Relaxed structures: In2PSb

Hydrostatic pressure was applied to In2PSb. The atoms and the lattice relaxed at each pressure.

In2PSb (R3m), at 2 GPa, relaxed in PBE (Quantum ESPRESSO):
{"group": "R3m", "cell": {"a": 4.383, "c": 21.621}, "sites": [["In", "3a", 0, 0, 0.5078], ["In", "3a", 0, 0, 0.993], ["P", "3a", 0, 0, 0.6257], ["Sb", "3a", 0, 0, 0.1235]]}

In2PSb (R3m), at 4 GPa, relaxed in PBE (Quantum ESPRESSO):
{"group": "R3m", "cell": {"a": 4.331, "c": 21.396}, "sites": [["In", "3a", 0, 0, 0.508], ["In", "3a", 0, 0, 0.9928], ["P", "3a", 0, 0, 0.626], ["Sb", "3a", 0, 0, 0.1232]]}

In2PSb (R3m), at 6 GPa, relaxed in PBE (Quantum ESPRESSO):
{"group": "R3m", "cell": {"a": 4.287, "c": 21.205}, "sites": [["In", "3a", 0, 0, 0.0073], ["In", "3a", 0, 0, 0.4918], ["P", "3a", 0, 0, 0.3738], ["Sb", "3a", 0, 0, 0.8771]]}

In2PSb (R3m), at 8 GPa, relaxed in PBE (Quantum ESPRESSO):
{"group": "R3m", "cell": {"a": 4.247, "c": 21.037}, "sites": [["In", "3a", 0, 0, 0.0074], ["In", "3a", 0, 0, 0.4916], ["P", "3a", 0, 0, 0.3736], ["Sb", "3a", 0, 0, 0.8774]]}
